Computed properties of VInSbF6 (P3)

The starting structure is a calculated one from the Alexandria database (agm005097468).

Method
Our DFT code relaxed the cell in r2SCAN+rVV10, with our DFT code's soft PAW datasets, plane waves to 500 eV, Gaussian smearing of 0.02 eV. That geometry also served for the hybrid HSE06 (VASP). A copy was also relaxed with rVV10 (our DFT code).

Computing times, on virtual CPUs of a shared AMD EPYC server
Method | k-points | One run
r2SCAN+rVV10 (our DFT code) | 5×5×5 | 87 s on 1 CPU
rVV10 (our DFT code) | 5×5×5 | 65 s on 1 CPU
r2SCAN (our DFT code) | 5×5×5 | 43 s on 1 CPU
SCAN+rVV10 (VASP) | 5×5×5 | not given
HSE12s (our DFT code) | 3×3×3 | 1.8 min on 1 CPU
HSE06 (VASP) | 3×3×3 | not given
PBEsol+DMFT (w2dynamics) | 8×6×6 | not given
One run is the wall time to compute the 9-atom cell from scratch, at fixed geometry with those k-points, plus any analysis of its bands, orbitals and charges, which differs between methods. DMFT's k-points and times are for primitive cells, which can have fewer atoms, and one run covers its bands and all the iterations of its loop.

Spin-orbit coupling is left out of the properties listed below, though the crystal holds Sb. Bulk VInSbF6 was computed with parallel spins. At its relaxed geometry under rVV10, the lower of two antiparallel starts ends within 15 meV per magnetic atom, so the true order is left open.

Structure
data_VInSbF6
_symmetry_space_group_name_H-M 'P3'
_symmetry_Int_Tables_number 143
_cell_length_a 5.843
_cell_length_b 5.843
_cell_length_c 4.891
_cell_angle_alpha 90
_cell_angle_beta 90
_cell_angle_gamma 120
loop_
_atom_site_label
_atom_site_fract_x
_atom_site_fract_y
_atom_site_fract_z
F1 0.2647 0.3357 0.3054
F2 0.4563 0.0409 0.6972
V1 0.3333 0.6667 0.5108
In1 0 0 0.9645
Sb1 0.6667 0.3333 0.4227

V has 6 F at 2.03 to 2.13 Å; In has 6 F at 2.45 to 2.87 Å; Sb has 6 F at 2.03 to 2.42 Å.

Properties
Property | r2SCAN+rVV10 | HSE06 | rVV10
Band gap (eV) | 1.31 | 2.58 | 0.53
Formation energy (eV/atom) | −2.458 | n/a | −2.305
Spin moment per atom (μB) | 0.33 | 0.33 | 0.33
Volume per atom (Å³) | 16.07 | n/a | 16.56
Bulk modulus (GPa) | n/a | n/a | 23
Harmonic-mean electron mass (m_e) | 0.772 | n/a | 0.858

In r2SCAN+rVV10 the valence edge is mainly V d. Dynamical mean-field theory (PBEsol+DMFT in w2dynamics; U = 5.8 eV and J = 0.64 eV on V d; a static U of 12 eV on F p and 2 eV on Sb p) describes the paramagnet at 600 K. Such results depend on U and J, and a gap is typically 0.6 eV off. The paramagnet is an insulator, whose states are 10% V d just below the gap and 3% just above. It has a gap of about 3.0 eV and unscreened d moments of up to 3.0 μB.

Stability
At 0 K, r2SCAN+rVV10 finds no imaginary vibration at the zone centre.